Relaxed structures: Ta3Ge

In Ta3Ge, a fraction x of the Ge atoms was replaced by Ga. Every composition used one cell of 16 atoms with 4 of these sites, and the atoms and the lattice relaxed.

Ta6GaGe (Pm-3), relaxed in PBE (VASP):
{"group": "Pm-3", "cell": {"a": 5.186}, "sites": [["Ga", "1a", 0, 0, 0], ["Ge", "1b", 0.5, 0.5, 0.5], ["Ta", "6g", 0, 0.2503, 0.5]]}

Ta3Ga (Pm-3n), relaxed in PBE (VASP):
{"group": "Pm-3n", "cell": {"a": 5.193}, "sites": [["Ga", "2a", 0, 0, 0], ["Ta", "6d", 0, 0.25, 0.5]]}
